Relaxed structures: CoNi2Si3

In CoNi2Si3, a fraction x of the Co atoms was replaced by Rh. Every composition used one cell of 12 atoms with 2 of these sites, and the atoms and the lattice relaxed.

CoRhNi4Si6 (I4/mmm), unstable to distortion according to a learned potential, relaxed in PBEsol (VASP):
{"group": "I4/mmm", "cell": {"a": 4.035, "c": 16.576}, "sites": [["Co", "2b", 0, 0, 0.5], ["Ni", "4e", 0, 0, 0.1705], ["Ni", "4e", 0, 0, 0.3322], ["Rh", "2a", 0, 0, 0], ["Si", "4d", 0, 0.5, 0.25], ["Si", "8g", 0, 0.5, 0.0859]]}

RhNi2Si3 (P4/mmm), relaxed in r2SCAN (VASP):
{"group": "P4/mmm", "cell": {"a": 2.843, "c": 8.604}, "sites": [["Ni", "2g", 0, 0, 0.3452], ["Rh", "1a", 0, 0, 0], ["Si", "1d", 0.5, 0.5, 0.5], ["Si", "2h", 0.5, 0.5, 0.182]]}

RhNi2Si3 (P4/mmm), relaxed in PBEsol (VASP):
{"group": "P4/mmm", "cell": {"a": 2.891, "c": 8.339}, "sites": [["Ni", "2g", 0, 0, 0.3413], ["Rh", "1a", 0, 0, 0], ["Si", "1d", 0.5, 0.5, 0.5], ["Si", "2h", 0.5, 0.5, 0.1804]]}
